Relaxed structures: Ge3N4

The outermost plane of N on both faces of a (0001) film of Ge3N4 was replaced by P, As or Sb. The film has 35 atoms in its cell. They relaxed, at the in-plane lattice that an earlier step gave it.

A (0001) film of Ge3N4, about 8 Å thick, relaxed in PBEsol (GPAW):
35
Lattice="8.0937 0 0 -4.0469 7.0094 0 0 0 19.1963" pbc="T T F"
N 4.047 2.336 6.147
N -1.06 2.462 6.392
N 2.444 4.86 6.392
N -1.384 6.696 6.392
Ge 2.52 1.403 6.68
Ge 5.618 1.481 6.68
Ge 4.002 4.125 6.68
N 5.398 0.256 8.037
N 1.57 2.206 8.037
Ge -0.204 2.838 7.974
N 5.172 4.547 8.037
N 0 4.673 8.041
Ge 1.691 5.414 7.974
Ge -1.487 5.767 7.974
Ge 5.57 1.255 9.598
Ge 2.349 1.558 9.598
N -0.96 2.243 9.598
N 4.047 2.336 9.598
Ge 4.222 4.196 9.598
N 2.584 5.056 9.598
N -1.624 6.719 9.598
N 5.398 0.256 11.159
N 1.57 2.206 11.159
Ge -0.204 2.838 11.222
N 5.172 4.547 11.159
N 0 4.673 11.155
Ge 1.691 5.414 11.222
Ge -1.487 5.767 11.222
Ge 2.52 1.403 12.516
Ge 5.618 1.481 12.516
Ge 4.002 4.125 12.516
N -1.06 2.462 12.804
N 2.444 4.86 12.804
N -1.384 6.696 12.804
N 4.047 2.336 13.049

A (0001) film of Ge3N4, about 8 Å thick, with P for the outermost N, relaxed in PBEsol (GPAW):
35
Lattice="8.0937 0 0 -4.0469 7.0094 0 0 0 19.9015" pbc="T T F"
P 4.047 2.336 5.629
N -0.926 2.348 6.753
N 2.477 5.033 6.753
N -1.55 6.638 6.753
Ge 2.368 1.362 6.942
Ge 5.73 1.37 6.942
Ge 4.042 4.277 6.942
Ge -0.162 2.833 8.344
Ge 1.674 5.453 8.344
Ge -1.512 5.733 8.344
N 5.367 0.289 8.398
N 1.613 2.217 8.398
N 5.16 4.504 8.398
N 0 4.673 8.379
Ge 5.573 1.289 9.951
Ge 2.376 1.538 9.951
N -0.944 2.25 9.951
N 4.047 2.336 9.951
Ge 4.191 4.182 9.951
N 2.57 5.067 9.951
N -1.627 6.702 9.951
N 5.367 0.289 11.504
N 1.613 2.217 11.504
N 5.16 4.504 11.504
N 0 4.673 11.522
Ge -0.162 2.833 11.558
Ge 1.674 5.453 11.558
Ge -1.512 5.733 11.558
Ge 2.368 1.362 12.959
Ge 5.73 1.37 12.959
Ge 4.042 4.277 12.959
N -0.926 2.348 13.148
N 2.477 5.033 13.148
N -1.55 6.638 13.148
P 4.047 2.336 14.272

A (0001) film of Ge3N4, about 8 Å thick, with As for the outermost N, relaxed in PBEsol (GPAW):
35
Lattice="8.0937 0 0 -4.0469 7.0094 0 0 0 19.9015" pbc="T T F"
As 4.047 2.336 5.478
N -0.899 2.321 6.752
N 2.487 5.071 6.752
N -1.588 6.627 6.752
Ge 5.765 1.322 6.917
Ge 2.309 1.355 6.917
Ge 4.066 4.332 6.917
Ge -0.16 2.832 8.347
Ge 1.674 5.455 8.347
Ge -1.514 5.731 8.347
N 5.369 0.289 8.401
N 1.613 2.215 8.401
N 5.159 4.505 8.401
N 0 4.673 8.37
Ge 5.57 1.294 9.951
Ge 2.382 1.538 9.951
N -0.95 2.258 9.951
N 4.047 2.336 9.951
Ge 4.188 4.177 9.951
N 2.566 5.058 9.951
N -1.616 6.703 9.951
N 5.369 0.289 11.5
N 1.613 2.215 11.5
N 5.159 4.505 11.5
N 0 4.673 11.531
Ge -0.16 2.832 11.555
Ge 1.674 5.455 11.555
Ge -1.514 5.731 11.555
Ge 5.765 1.322 12.985
Ge 2.309 1.355 12.985
Ge 4.066 4.332 12.985
N -0.899 2.321 13.149
N 2.487 5.071 13.149
N -1.588 6.627 13.149
As 4.047 2.336 14.424

A (0001) film of Ge3N4, about 8 Å thick, with Sb for the outermost N, relaxed in PBEsol (GPAW):
35
Lattice="8.0937 0 0 -4.0469 7.0094 0 0 0 19.9015" pbc="T T F"
Sb 4.047 2.336 5.489
Ge 6.205 0.705 6.798
Ge 1.555 1.283 6.798
N -0.355 1.793 6.812
Ge 4.38 5.021 6.798
N 2.671 5.805 6.812
N -2.316 6.42 6.812
N 0 4.673 8.215
N 5.337 0.301 8.428
N 1.639 2.237 8.428
Ge -0.124 2.823 8.39
N 5.164 4.471 8.428
Ge 1.664 5.49 8.39
Ge -1.54 5.705 8.39
Ge 5.522 1.306 9.951
Ge 2.417 1.574 9.951
N -1.025 2.331 9.951
N 4.047 2.336 9.951
Ge 4.201 4.129 9.951
N 2.541 4.956 9.951
N -1.516 6.732 9.951
N 5.337 0.301 11.474
N 1.639 2.237 11.474
Ge -0.124 2.823 11.512
N 5.164 4.471 11.474
Ge 1.664 5.49 11.512
Ge -1.54 5.705 11.512
N 0 4.673 11.686
Ge 6.205 0.705 13.104
Ge 1.555 1.283 13.104
N -0.355 1.793 13.089
Ge 4.38 5.021 13.104
N 2.671 5.805 13.089
N -2.316 6.42 13.089
Sb 4.047 2.336 14.412
